Relaxed structures: NiSi

Films of NiSi with (100) faces were cut to different thicknesses. Each has the bulk's composition, and bare surfaces. The in-plane lattice was held at the bulk's, and all atoms relaxed.

The (100) surface of NiSi (Pnma), 10.3 Å film, relaxed in PBEsol (VASP):
16
Lattice="3.3264 0 0 0 5.5368 0 0 0 22.5365" pbc="T T F"
Si 2.495 5.049 6.609
Ni 2.495 1.701 7.395
Ni 0.832 3.773 7.505
Si 0.832 0.514 8.271
Si 2.495 3.225 9.068
Ni 2.495 1.032 9.944
Ni 0.832 4.536 10.024
Si 0.832 2.317 10.887
Si 2.495 5.085 11.649
Ni 2.495 1.768 12.512
Ni 0.832 3.8 12.593
Si 0.832 0.457 13.468
Si 2.495 3.282 14.266
Ni 2.495 1.005 15.031
Ni 0.832 4.47 15.141
Si 0.832 2.28 15.927
